Relaxed structures: CdHgTe2

The amount of In in CdHgTe2 was varied, by putting it in place of one Cd atom in cells of 28 and 16 atoms. In each cell the atoms and the lattice relaxed.

In substituting for Cd in CdHgTe2 (R3m), 14.3% In, relaxed in PBEsol (VASP) (doubtful):
{"group": "R3", "cell": {"a": 12.231, "c": 22.582}, "sites": [["Cd", "9b", 0.0452, 0.808, 0.8814], ["Cd", "9b", 0.146, 0.4292, 0.2156], ["Hg", "3a", 0, 0, 0.7143], ["Hg", "9b", 0.0499, 0.8083, 0.3807], ["Hg", "9b", 0.1446, 0.4302, 0.7112], ["In", "3a", 0, 0, 0.2154], ["Te", "3a", 0, 0, 0.3406], ["Te", "3a", 0, 0, 0.84], ["Te", "9b", 0.0483, 0.8087, 0.0059], ["Te", "9b", 0.0498, 0.8118, 0.5063], ["Te", "9b", 0.1426, 0.4296, 0.3399], ["Te", "9b", 0.1426, 0.4284, 0.8389]]}

In substituting for Cd in CdHgTe2 (R3m), 25% In, relaxed in PBEsol (VASP):
{"group": "R3m", "cell": {"a": 9.282, "c": 22.608}, "sites": [["Cd", "9b", 0.0023, 0.5012, 0.499], ["Hg", "3a", 0, 0, 0.0002], ["Hg", "9b", 0.1682, 0.3364, 0.3355], ["In", "3a", 0, 0, 0.4997], ["Te", "3a", 0, 0, 0.3732], ["Te", "3a", 0, 0, 0.8743], ["Te", "9b", 0.0041, 0.502, 0.8752], ["Te", "9b", 0.1674, 0.3349, 0.7078]]}
